Relaxed structures: NiAl

In NiAl, one Ni atom in 16 was replaced by Sc or Hf. All runs used one cell of 32 atoms, in which the atoms and the lattice relaxed.

Sc substituting for Ni in NiAl (Pm-3m), 1 in 16, relaxed in r2SCAN:
{"group": "Fm-3m", "cell": {"a": 11.603}, "sites": [["Al", "32f", 0.1235, 0.1235, 0.3765], ["Al", "32f", 0.1331, 0.1331, 0.1331], ["Ni", "4b", 0, 0, 0.5], ["Ni", "8c", 0.25, 0.25, 0.25], ["Ni", "24d", 0, 0.25, 0.25], ["Ni", "24e", 0, 0, 0.2436], ["Sc", "4a", 0, 0, 0]]}

Sc substituting for Ni in NiAl (Pm-3m), 1 in 16, relaxed in PBEsol:
{"group": "Fm-3m", "cell": {"a": 11.592}, "sites": [["Al", "32f", 0.1235, 0.1235, 0.3765], ["Al", "32f", 0.1328, 0.1328, 0.1328], ["Ni", "4b", 0, 0, 0.5], ["Ni", "8c", 0.25, 0.25, 0.25], ["Ni", "24d", 0, 0.25, 0.25], ["Ni", "24e", 0, 0, 0.2436], ["Sc", "4a", 0, 0, 0]]}

Sc substituting for Ni in NiAl (Pm-3m), 1 in 16, relaxed in r2SCAN+rVV10:
{"group": "Fm-3m", "cell": {"a": 11.581}, "sites": [["Al", "32f", 0.1235, 0.1235, 0.3765], ["Al", "32f", 0.133, 0.133, 0.133], ["Ni", "4b", 0, 0, 0.5], ["Ni", "8c", 0.25, 0.25, 0.25], ["Ni", "24d", 0, 0.25, 0.25], ["Ni", "24e", 0, 0, 0.2438], ["Sc", "4a", 0, 0, 0]]}

Sc substituting for Ni in NiAl (Pm-3m), 1 in 16, relaxed in HSE06:
{"group": "Fm-3m", "cell": {"a": 11.614}, "sites": [["Al", "32f", 0.1233, 0.1233, 0.3767], ["Al", "32f", 0.1337, 0.1337, 0.1337], ["Ni", "4b", 0, 0, 0.5], ["Ni", "8c", 0.25, 0.25, 0.25], ["Ni", "24d", 0, 0.25, 0.25], ["Ni", "24e", 0, 0, 0.2424], ["Sc", "4a", 0, 0, 0]]}

Sc substituting for Ni in NiAl (Pm-3m), 1 in 16, relaxed in HISS:
{"group": "Fm-3m", "cell": {"a": 11.567}, "sites": [["Al", "32f", 0.1233, 0.1233, 0.3767], ["Al", "32f", 0.1339, 0.1339, 0.1339], ["Ni", "4b", 0, 0, 0.5], ["Ni", "8c", 0.25, 0.25, 0.25], ["Ni", "24d", 0, 0.25, 0.25], ["Ni", "24e", 0, 0, 0.2426], ["Sc", "4a", 0, 0, 0]]}

Hf substituting for Ni in NiAl (Pm-3m), 1 in 16, relaxed in r2SCAN:
{"group": "Fm-3m", "cell": {"a": 11.619}, "sites": [["Al", "32f", 0.1235, 0.1235, 0.3765], ["Al", "32f", 0.1335, 0.1335, 0.1335], ["Hf", "4a", 0, 0, 0], ["Ni", "4b", 0, 0, 0.5], ["Ni", "8c", 0.25, 0.25, 0.25], ["Ni", "24d", 0, 0.25, 0.25], ["Ni", "24e", 0, 0, 0.2437]]}

Hf substituting for Ni in NiAl (Pm-3m), 1 in 16, relaxed in PBEsol:
{"group": "Fm-3m", "cell": {"a": 11.608}, "sites": [["Al", "32f", 0.1236, 0.1236, 0.3764], ["Al", "32f", 0.1331, 0.1331, 0.1331], ["Hf", "4a", 0, 0, 0], ["Ni", "4b", 0, 0, 0.5], ["Ni", "8c", 0.25, 0.25, 0.25], ["Ni", "24d", 0, 0.25, 0.25], ["Ni", "24e", 0, 0, 0.2445]]}

Hf substituting for Ni in NiAl (Pm-3m), 1 in 16, relaxed in r2SCAN+rVV10:
{"group": "Fm-3m", "cell": {"a": 11.597}, "sites": [["Al", "32f", 0.1235, 0.1235, 0.3765], ["Al", "32f", 0.1334, 0.1334, 0.1334], ["Hf", "4a", 0, 0, 0], ["Ni", "4b", 0, 0, 0.5], ["Ni", "8c", 0.25, 0.25, 0.25], ["Ni", "24d", 0, 0.25, 0.25], ["Ni", "24e", 0, 0, 0.2439]]}

Hf substituting for Ni in NiAl (Pm-3m), 1 in 16, relaxed in HSE06:
{"group": "Fm-3m", "cell": {"a": 11.635}, "sites": [["Al", "32f", 0.1233, 0.1233, 0.3767], ["Al", "32f", 0.1342, 0.1342, 0.1342], ["Hf", "4a", 0, 0, 0], ["Ni", "4b", 0, 0, 0.5], ["Ni", "8c", 0.25, 0.25, 0.25], ["Ni", "24d", 0, 0.25, 0.25], ["Ni", "24e", 0, 0, 0.2418]]}

Hf substituting for Ni in NiAl (Pm-3m), 1 in 16, relaxed in HISS:
{"group": "Fm-3m", "cell": {"a": 11.588}, "sites": [["Al", "32f", 0.1231, 0.1231, 0.3769], ["Al", "32f", 0.1345, 0.1345, 0.1345], ["Hf", "4a", 0, 0, 0], ["Ni", "4b", 0, 0, 0.5], ["Ni", "8c", 0.25, 0.25, 0.25], ["Ni", "24d", 0, 0.25, 0.25], ["Ni", "24e", 0, 0, 0.2413]]}
